Relaxed structures: Ga2O3

Films of Ga2O3 with (11-20) faces were cut to different thicknesses. Each has the bulk's composition, and bare surfaces. The in-plane lattice was held at the bulk's, and all atoms relaxed.

The (11-20) surface of Ga2O3 (R-3c), 5.0 Å film, relaxed in HSE06:
20
Lattice="7.291 -0.0113 0 -0.4762 5.3027 0 0 0 17.4725" pbc="T T F"
O 5.23 2.643 6.575
O 2.84 0.758 6.808
O 0.329 4.539 6.808
Ga 1.007 0.99 7.515
Ga 4.499 1.306 7.537
Ga 5.962 3.98 7.537
Ga 2.163 4.307 7.515
O 6.497 0.746 8.112
O 3.963 4.54 8.112
O 1.585 2.649 8.275
O 1.823 -0.003 9.198
O 4.201 1.889 9.361
O 6.259 3.397 9.361
Ga 6.2 1.328 9.936
Ga 4.261 3.957 9.936
Ga 2.401 1.656 9.958
Ga 0.769 3.641 9.958
O 0.568 1.888 10.665
O 2.602 3.409 10.665
O 5.468 -0.008 10.898

The (11-20) surface of Ga2O3 (R-3c), 5.0 Å film, relaxed in PBEsol:
20
Lattice="7.3099 0.0001 0 -0.4691 5.3114 0 0 0 17.4725" pbc="T T F"
O 5.248 2.656 6.555
O 2.847 0.769 6.786
O 0.339 4.543 6.786
Ga 1.008 0.993 7.509
Ga 4.509 1.321 7.534
Ga 5.986 3.99 7.534
Ga 2.178 4.319 7.509
O 6.51 0.748 8.104
O 3.986 4.564 8.104
O 1.593 2.656 8.281
O 1.827 0 9.192
O 4.221 1.908 9.368
O 6.275 3.403 9.368
Ga 6.221 1.335 9.938
Ga 4.275 3.977 9.938
Ga 2.412 1.663 9.963
Ga 0.774 3.649 9.963
O 0.574 1.887 10.686
O 2.612 3.424 10.686
O 5.482 0 10.918

The (11-20) surface of Ga2O3 (R-3c), 5.0 Å film, relaxed in r2SCAN:
20
Lattice="7.294 -0.009 0 -0.4748 5.3039 0 0 0 17.4725" pbc="T T F"
O 5.233 2.645 6.569
O 2.843 0.761 6.802
O 0.33 4.538 6.802
Ga 1.007 0.993 7.51
Ga 4.504 1.305 7.535
Ga 5.962 3.985 7.535
Ga 2.165 4.306 7.51
O 6.498 0.747 8.111
O 3.968 4.543 8.111
O 1.586 2.65 8.279
O 1.823 -0.002 9.194
O 4.205 1.891 9.361
O 6.261 3.399 9.361
Ga 6.199 1.333 9.937
Ga 4.267 3.957 9.937
Ga 2.403 1.654 9.962
Ga 0.77 3.645 9.962
O 0.567 1.886 10.671
O 2.605 3.413 10.671
O 5.47 -0.007 10.903

The (11-20) surface of Ga2O3 (R-3c), 5.0 Å film, relaxed in r2SCAN+rVV10:
20
Lattice="7.2771 -0.0048 0 -0.4706 5.2898 0 0 0 17.4725" pbc="T T F"
O 5.223 2.641 6.568
O 2.836 0.763 6.8
O 0.332 4.524 6.8
Ga 1.005 0.994 7.508
Ga 4.496 1.303 7.536
Ga 5.95 3.979 7.536
Ga 2.163 4.293 7.508
O 6.482 0.749 8.112
O 3.963 4.533 8.112
O 1.584 2.644 8.283
O 1.819 -0.001 9.189
O 4.198 1.888 9.361
O 6.247 3.394 9.361
Ga 6.185 1.334 9.937
Ga 4.26 3.948 9.937
Ga 2.399 1.649 9.964
Ga 0.769 3.639 9.964
O 0.567 1.879 10.672
O 2.601 3.408 10.672
O 5.458 -0.004 10.905

The (11-20) surface of Ga2O3 (R-3c), 7.5 Å film, relaxed in HSE06:
30
Lattice="7.291 -0.0113 0 -0.4762 5.3027 0 0 0 19.9727" pbc="T T F"
O 5.23 2.643 6.512
O 2.866 0.704 6.777
O 0.303 4.593 6.777
Ga 4.497 1.294 7.452
Ga 5.964 3.992 7.452
Ga 1.028 1.013 7.55
Ga 2.141 4.284 7.55
O 6.479 0.792 8.13
O 3.981 4.494 8.13
O 1.585 2.649 8.313
O 1.823 -0.003 9.136
O 4.19 1.859 9.284
O 6.27 3.427 9.284
Ga 6.121 1.504 9.866
Ga 4.339 3.781 9.866
Ga 2.476 1.51 10.106
Ga 0.693 3.787 10.106
O 0.545 1.865 10.688
O 2.625 3.432 10.688
O 5.468 -0.008 10.837
O 5.23 2.643 11.66
O 2.834 0.797 11.842
O 0.335 4.5 11.842
Ga 4.674 1.007 12.422
Ga 5.787 4.278 12.422
Ga 0.851 1.3 12.521
Ga 2.318 3.997 12.521
O 6.512 0.699 13.195
O 3.949 4.587 13.195
O 1.585 2.649 13.461

The (11-20) surface of Ga2O3 (R-3c), 7.5 Å film, relaxed in PBEsol:
30
Lattice="7.3099 0.0001 0 -0.4691 5.3114 0 0 0 19.9727" pbc="T T F"
O 5.248 2.656 6.488
O 2.871 0.715 6.753
O 0.315 4.596 6.753
Ga 4.508 1.308 7.444
Ga 5.987 4.004 7.444
Ga 1.029 1.017 7.542
Ga 2.157 4.294 7.542
O 6.494 0.794 8.122
O 4.002 4.518 8.122
O 1.593 2.656 8.325
O 1.827 0 9.128
O 4.206 1.87 9.283
O 6.29 3.442 9.283
Ga 6.141 1.515 9.869
Ga 4.355 3.797 9.869
Ga 2.486 1.514 10.104
Ga 0.7 3.797 10.104
O 0.551 1.87 10.689
O 2.635 3.442 10.689
O 5.482 0 10.844
O 5.248 2.656 11.648
O 2.839 0.794 11.851
O 0.347 4.518 11.851
Ga 4.684 1.017 12.431
Ga 5.812 4.294 12.431
Ga 0.853 1.307 12.528
Ga 2.332 4.004 12.528
O 6.526 0.715 13.22
O 3.97 4.597 13.22
O 1.593 2.656 13.485

The (11-20) surface of Ga2O3 (R-3c), 7.5 Å film, relaxed in r2SCAN:
30
Lattice="7.294 -0.009 0 -0.4748 5.3039 0 0 0 19.9727" pbc="T T F"
O 5.233 2.645 6.508
O 2.867 0.711 6.772
O 0.306 4.588 6.772
Ga 1.028 1.015 7.545
Ga 4.502 1.293 7.452
Ga 5.964 3.997 7.452
Ga 2.144 4.284 7.545
O 6.483 0.791 8.131
O 3.983 4.5 8.131
O 1.586 2.65 8.321
O 1.823 -0.002 9.132
O 4.193 1.86 9.284
O 6.273 3.431 9.284
Ga 6.124 1.507 9.871
Ga 4.343 3.783 9.871
Ga 2.477 1.512 10.102
Ga 0.696 3.788 10.102
O 0.546 1.864 10.689
O 2.626 3.435 10.689
O 5.47 -0.007 10.84
O 5.233 2.645 11.651
O 2.836 0.795 11.842
O 0.336 4.504 11.842
Ga 4.675 1.01 12.427
Ga 5.791 4.28 12.427
Ga 0.855 1.298 12.521
Ga 2.317 4.002 12.521
O 6.514 0.706 13.201
O 3.953 4.584 13.201
O 1.586 2.65 13.464

The (11-20) surface of Ga2O3 (R-3c), 7.5 Å film, relaxed in r2SCAN+rVV10:
30
Lattice="7.2771 -0.0048 0 -0.4706 5.2898 0 0 0 19.9727" pbc="T T F"
O 5.223 2.641 6.51
O 2.858 0.716 6.773
O 0.31 4.572 6.773
Ga 1.025 1.015 7.546
Ga 4.493 1.291 7.456
Ga 5.952 3.991 7.456
Ga 2.143 4.273 7.546
O 6.468 0.79 8.134
O 3.977 4.492 8.134
O 1.584 2.644 8.333
O 1.819 -0.001 9.132
O 4.185 1.856 9.284
O 6.26 3.427 9.284
Ga 6.11 1.507 9.874
Ga 4.335 3.776 9.874
Ga 2.472 1.509 10.098
Ga 0.696 3.778 10.098
O 0.546 1.858 10.689
O 2.622 3.429 10.689
O 5.458 -0.004 10.841
O 5.223 2.641 11.64
O 2.83 0.793 11.839
O 0.338 4.495 11.839
Ga 4.664 1.012 12.426
Ga 5.781 4.27 12.426
Ga 0.855 1.294 12.517
Ga 2.313 3.994 12.517
O 6.496 0.714 13.199
O 3.949 4.569 13.199
O 1.584 2.644 13.462

The (11-20) surface of Ga2O3 (R-3c), 10.0 Å film, relaxed in HSE06:
40
Lattice="7.291 -0.0113 0 -0.4762 5.3027 0 0 0 22.4729" pbc="T T F"
O 5.23 2.643 6.488
O 2.869 0.712 6.791
O 0.3 4.585 6.791
Ga 4.514 1.302 7.451
Ga 5.946 3.984 7.451
Ga 1.005 1 7.566
Ga 2.164 4.297 7.566
O 6.468 0.803 8.161
O 3.992 4.482 8.161
O 1.585 2.649 8.346
O 1.823 -0.003 9.127
O 4.186 1.862 9.263
O 6.274 3.424 9.263
Ga 6.079 1.49 9.932
Ga 4.382 3.796 9.932
Ga 2.481 1.547 10.033
Ga 0.688 3.75 10.033
O 0.552 1.845 10.702
O 2.617 3.452 10.702
O 5.468 -0.008 10.941
O 5.23 2.643 11.532
O 2.855 0.801 11.771
O 0.314 4.496 11.771
Ga 0.926 1.098 12.44
Ga 2.243 4.199 12.44
Ga 4.62 1.145 12.541
Ga 5.841 4.141 12.541
O 6.512 0.773 13.21
O 3.948 4.513 13.21
O 1.585 2.649 13.346
O 1.823 -0.003 14.127
O 4.23 1.831 14.311
O 6.23 3.455 14.311
Ga 2.402 1.646 14.907
Ga 0.767 3.651 14.907
Ga 6.184 1.333 15.021
Ga 4.276 3.953 15.021
O 0.538 1.934 15.681
O 2.631 3.363 15.681
O 5.468 -0.008 15.985

The (11-20) surface of Ga2O3 (R-3c), 10.0 Å film, relaxed in PBEsol:
40
Lattice="7.3099 0.0001 0 -0.4691 5.3114 0 0 0 22.4729" pbc="T T F"
O 5.248 2.656 6.462
O 2.875 0.722 6.76
O 0.311 4.59 6.76
Ga 4.526 1.314 7.44
Ga 5.97 3.998 7.44
Ga 1.006 1.004 7.549
Ga 2.18 4.308 7.549
O 6.483 0.803 8.148
O 4.013 4.509 8.148
O 1.593 2.656 8.345
O 1.827 0 9.114
O 4.203 1.876 9.258
O 6.293 3.436 9.258
Ga 6.101 1.498 9.929
Ga 4.395 3.814 9.929
Ga 2.491 1.552 10.027
Ga 0.695 3.76 10.027
O 0.559 1.849 10.699
O 2.627 3.463 10.699
O 5.482 0 10.947
O 5.248 2.656 11.526
O 2.862 0.807 11.774
O 0.324 4.504 11.774
Ga 0.929 1.104 12.446
Ga 2.257 4.207 12.446
Ga 4.63 1.158 12.544
Ga 5.866 4.154 12.544
O 6.527 0.78 13.214
O 3.968 4.531 13.214
O 1.593 2.656 13.358
O 1.827 0 14.128
O 4.247 1.853 14.325
O 6.249 3.459 14.325
Ga 2.414 1.652 14.923
Ga 0.772 3.659 14.923
Ga 6.204 1.342 15.033
Ga 4.292 3.97 15.033
O 0.545 1.934 15.713
O 2.641 3.377 15.713
O 5.482 0 16.011

The (11-20) surface of Ga2O3 (R-3c), 10.0 Å film, relaxed in r2SCAN:
40
Lattice="7.294 -0.009 0 -0.4748 5.3039 0 0 0 22.4729" pbc="T T F"
O 5.233 2.645 6.486
O 2.87 0.718 6.783
O 0.303 4.581 6.783
Ga 4.519 1.3 7.451
Ga 5.948 3.99 7.451
Ga 1.007 1.002 7.558
Ga 2.166 4.297 7.558
O 6.473 0.801 8.16
O 3.993 4.489 8.16
O 1.586 2.65 8.35
O 1.823 -0.002 9.123
O 4.19 1.863 9.263
O 6.277 3.427 9.263
Ga 6.083 1.493 9.934
Ga 4.383 3.798 9.934
Ga 2.482 1.547 10.031
Ga 0.691 3.752 10.031
O 0.553 1.845 10.703
O 2.619 3.454 10.703
O 5.47 -0.007 10.942
O 5.233 2.645 11.531
O 2.857 0.802 11.77
O 0.316 4.497 11.77
Ga 0.928 1.1 12.442
Ga 2.244 4.199 12.442
Ga 4.62 1.146 12.539
Ga 5.846 4.145 12.539
O 6.514 0.775 13.21
O 3.952 4.515 13.21
O 1.586 2.65 13.35
O 1.823 -0.002 14.123
O 4.231 1.837 14.313
O 6.235 3.453 14.313
Ga 2.403 1.645 14.915
Ga 0.769 3.654 14.915
Ga 6.185 1.338 15.022
Ga 4.281 3.952 15.022
O 0.54 1.93 15.69
O 2.632 3.37 15.69
O 5.47 -0.007 15.987

The (11-20) surface of Ga2O3 (R-3c), 10.0 Å film, relaxed in r2SCAN+rVV10:
40
Lattice="7.2771 -0.0048 0 -0.4706 5.2898 0 0 0 22.4729" pbc="T T F"
O 5.223 2.641 6.491
O 2.86 0.723 6.787
O 0.308 4.565 6.787
Ga 4.509 1.297 7.458
Ga 5.936 3.985 7.458
Ga 1.005 1.002 7.56
Ga 2.163 4.285 7.56
O 6.459 0.799 8.164
O 3.986 4.483 8.164
O 1.584 2.644 8.36
O 1.819 -0.001 9.124
O 4.182 1.86 9.266
O 6.263 3.422 9.266
Ga 6.072 1.492 9.937
Ga 4.374 3.791 9.937
Ga 2.477 1.544 10.032
Ga 0.691 3.744 10.032
O 0.552 1.84 10.705
O 2.616 3.448 10.705
O 5.458 -0.004 10.944
O 5.223 2.641 11.529
O 2.851 0.803 11.768
O 0.317 4.485 11.768
Ga 0.927 1.099 12.441
Ga 2.241 4.189 12.441
Ga 4.609 1.146 12.536
Ga 5.836 4.137 12.536
O 6.498 0.778 13.207
O 3.947 4.505 13.207
O 1.584 2.644 13.349
O 1.819 -0.001 14.113
O 4.221 1.838 14.309
O 6.224 3.444 14.309
Ga 2.398 1.64 14.913
Ga 0.77 3.647 14.913
Ga 6.171 1.34 15.015
Ga 4.274 3.942 15.015
O 0.543 1.92 15.686
O 2.625 3.368 15.686
O 5.458 -0.004 15.982
